Relaxed structures: PdTa2S4Se2

Sheets with different numbers of layers were taken from layered PdTa2S4Se2, stacked as in the bulk. Each sheet stands free in vacuum, and its atoms and in-plane lattice relaxed.

A sheet of PdTa2S4Se2 (C2/m), 1 layer, relaxed in PBE+D3(BJ) (GPAW):
9
Lattice="3.2761 0 0 -1.6381 9.2374 0 0 0 16.6095" pbc="T T F"
S 1.638 7.773 6.468
Se 1.638 4.719 6.895
S 0 1.971 7.025
Ta 0 6.546 7.866
Pd 0 0 8.305
Ta 1.638 2.691 8.744
S 1.638 7.266 9.585
Se 0 4.518 9.715
S 0 1.465 10.142

A sheet of PdTa2S4Se2 (C2/m), 2 layers, relaxed in PBE+D3(BJ) (GPAW):
18
Lattice="3.2731 0 0 -1.6366 9.2533 0 0 0 22.4009" pbc="T T F"
S 1.637 7.799 6.462
Se 1.637 4.747 6.87
S 0 1.966 6.986
Ta 0 6.571 7.856
Pd 0 0.01 8.296
Ta 1.637 2.702 8.698
S 1.637 7.291 9.575
Se 0 4.523 9.664
S 0 1.5 10.108
S 0 8.892 12.293
Se 0 5.869 12.737
S 1.637 3.1 12.826
Ta 1.637 7.689 13.703
Pd 1.637 1.128 14.104
Ta 0 3.82 14.545
S 0 8.426 15.415
Se 1.637 5.645 15.53
S 1.637 2.592 15.939
